Relaxed structures: MoFe3Co

Superlattices of MoFe3Co and MoCoNi3 were built with (010) interfaces. Each has n planes of Fe and then n of Ni, and n was varied. Indices refer to the conventional cell of the ordered crystal (Cm). On the tetragonal axes of the simpler crystal in which Co and Fe aren't told apart, (010) is of the type {001}. Each stands free: its atoms and lattice relaxed, so the two kinds of layer share one in-plane lattice. The two pure crystals are given unstrained, in the same structure.

MoFe3Co (Cm), spin-polarized, relaxed in r2SCAN (doubtful):
{"group": "Cm", "cell": {"a": 9.143, "b": 2.946, "c": 6.459, "beta": 134.82}, "sites": [["Co", "2a", 0.3077, 0.5, 0.4113], ["Fe", "2a", 0.1018, 0.5, 0.794], ["Fe", "2a", 0.1946, 0, 0.5889], ["Fe", "2a", 0.3957, 0, 0.205], ["Mo", "2a", 0.0003, 0, 0.0008]]}

Mo2Fe3Co2Ni3 (Pm), 1 + 1 superlattice, spin-polarized, relaxed in r2SCAN (doubtful):
{"group": "Pm", "cell": {"a": 5.777, "b": 3.552, "c": 5.8, "beta": 90.07}, "sites": [["Co", "1a", 0.1977, 0, 0.3976], ["Co", "1b", 0.6966, 0.5, 0.9078], ["Fe", "1a", 0.3984, 0, 0.8011], ["Fe", "1a", 0.6, 0, 0.195], ["Fe", "1a", 0.812, 0, 0.5992], ["Mo", "1a", 0.0025, 0, 0.0056], ["Mo", "1b", 0.4918, 0.5, 0.49], ["Ni", "1b", 0.0973, 0.5, 0.6997], ["Ni", "1b", 0.2953, 0.5, 0.0957], ["Ni", "1b", 0.9084, 0.5, 0.3083]]}

Mo2Fe3Co2Ni3 (Pc), 2 + 2 superlattice, spin-polarized, relaxed in r2SCAN (doubtful):
{"group": "Pc", "cell": {"a": 5.438, "b": 7.52, "c": 7.761, "beta": 131.29}, "sites": [["Co", "2a", 0.7888, 0.1311, 0.6031], ["Co", "2a", 0.8009, 0.3674, 0.0946], ["Fe", "2a", 0.2162, 0.3699, 0.908], ["Fe", "2a", 0.3888, 0.3755, 0.2968], ["Fe", "2a", 0.6058, 0.3724, 0.7002], ["Mo", "2a", 0.0014, 0.1066, 0.0037], ["Mo", "2a", 0.9931, 0.3571, 0.4958], ["Ni", "2a", 0.2051, 0.1236, 0.3989], ["Ni", "2a", 0.3984, 0.1225, 0.7996], ["Ni", "2a", 0.6016, 0.1221, 0.1994]]}

MoCoNi3 (Cm), spin-polarized, relaxed in r2SCAN (doubtful):
{"group": "Cm", "cell": {"a": 7.954, "b": 3.58, "c": 5.604, "beta": 134.14}, "sites": [["Co", "2a", 0.4049, 0, 0.2104], ["Mo", "2a", 0.4971, 0.5, 0.9965], ["Ni", "2a", 0.0998, 0.5, 0.7952], ["Ni", "2a", 0.2003, 0, 0.6013], ["Ni", "2a", 0.2979, 0.5, 0.3967]]}
